Relaxed structures: PtFe

Hydrostatic pressure was applied to PtFe. The atoms and the lattice relaxed at each pressure.

PtFe (P4/mmm), at 1.5 GPa, spin-polarized, relaxed in PBEsol (VASP):
{"group": "P4/mmm", "cell": {"a": 3.165, "c": 2.691}, "sites": [["Fe", "1a", 0, 0, 0], ["Pt", "1d", 0.5, 0.5, 0.5]]}

PtFe (P4/mmm), at 3 GPa, spin-polarized, relaxed in PBEsol (VASP):
{"group": "P4/mmm", "cell": {"a": 3.158, "c": 2.686}, "sites": [["Fe", "1a", 0, 0, 0], ["Pt", "1d", 0.5, 0.5, 0.5]]}

PtFe (P4/mmm), at 6 GPa, spin-polarized, relaxed in PBEsol (VASP):
{"group": "P4/mmm", "cell": {"a": 3.144, "c": 2.677}, "sites": [["Fe", "1a", 0, 0, 0], ["Pt", "1d", 0.5, 0.5, 0.5]]}
